Relaxed structures: Co2NiSi6

Films of Co2NiSi6 with (11-20) faces were cut to different thicknesses. Each has the bulk's composition, and bare surfaces. Indices refer to the conventional cell of the ordered crystal (P-3m1). On the cubic axes of the simpler crystal in which Co and Ni aren't told apart, (11-20) is of the type {110}. The in-plane lattice was held at the bulk's, and all atoms relaxed.

The (11-20) surface of Co2NiSi6 (P-3m1), 3.8 Å film, relaxed in PBE (VASP):
18
Lattice="9.3492 0 0 0 6.566 0 0 0 14.8954" pbc="T T F"
Co 1.57 1.111 6.429
Ni 4.675 3.283 6.387
Co 7.779 5.455 6.429
Si 3.923 1.024 6.573
Si 8.564 1.117 6.58
Si 7.079 3.229 6.58
Si 2.27 3.337 6.58
Si 0.786 5.449 6.58
Si 5.426 5.542 6.573
Si 2.27 0.054 8.316
Si 0.786 2.166 8.315
Si 5.426 2.259 8.323
Si 3.923 4.307 8.323
Si 8.564 4.4 8.315
Si 7.079 6.512 8.316
Ni 4.675 0 8.509
Co 7.779 2.172 8.466
Co 1.57 4.394 8.466

The (11-20) surface of Co2NiSi6 (P-3m1), 5.7 Å film, relaxed in PBE (VASP):
27
Lattice="9.3492 0 0 0 6.566 0 0 0 16.7909" pbc="T T F"
Si 3.903 1.04 6.453
Co 1.566 1.094 6.514
Si 2.311 3.266 6.535
Ni 4.675 3.283 6.506
Si 7.038 3.3 6.535
Si 5.446 5.526 6.453
Co 7.784 5.472 6.514
Si 8.604 1.09 6.555
Si 0.745 5.476 6.555
Si 2.318 0.032 8.395
Ni 4.675 0 8.395
Si 0.769 2.177 8.395
Si 5.448 2.178 8.395
Co 7.76 2.193 8.395
Co 1.589 4.373 8.395
Si 3.902 4.388 8.395
Si 8.58 4.389 8.395
Si 7.031 6.534 8.395
Si 8.604 1.09 10.236
Si 0.745 5.476 10.236
Si 3.903 1.04 10.338
Co 1.566 1.094 10.276
Si 2.311 3.266 10.256
Ni 4.675 3.283 10.285
Si 7.038 3.3 10.256
Si 5.446 5.526 10.338
Co 7.784 5.472 10.276

The (11-20) surface of Co2NiSi6 (P-3m1), 7.6 Å film, relaxed in PBE (VASP):
36
Lattice="9.3492 0 0 0 6.566 0 0 0 18.6863" pbc="T T F"
Ni 4.675 3.283 6.409
Si 3.931 1.003 6.483
Co 1.568 1.108 6.467
Si 8.571 1.12 6.513
Si 7.099 3.225 6.488
Si 2.25 3.341 6.488
Si 0.778 5.446 6.513
Co 7.782 5.458 6.467
Si 5.418 5.563 6.483
Si 2.294 0.033 8.336
Si 5.474 2.191 8.29
Si 3.875 4.375 8.29
Si 7.055 6.533 8.336
Si 0.768 2.188 8.353
Si 8.581 4.378 8.353
Ni 4.675 0 8.513
Co 7.772 2.176 8.45
Co 1.577 4.39 8.45
Co 1.577 1.107 10.236
Ni 4.675 3.283 10.173
Co 7.772 5.459 10.236
Si 8.581 1.095 10.333
Si 0.768 5.471 10.333
Si 3.875 1.092 10.396
Si 7.055 3.25 10.35
Si 2.294 3.316 10.35
Si 5.474 5.474 10.396
Si 2.25 0.058 12.198
Si 0.778 2.163 12.173
Co 7.782 2.175 12.22
Si 5.418 2.28 12.203
Si 3.931 4.286 12.203
Co 1.568 4.391 12.22
Si 8.571 4.403 12.173
Si 7.099 6.508 12.198
Ni 4.675 0 12.277
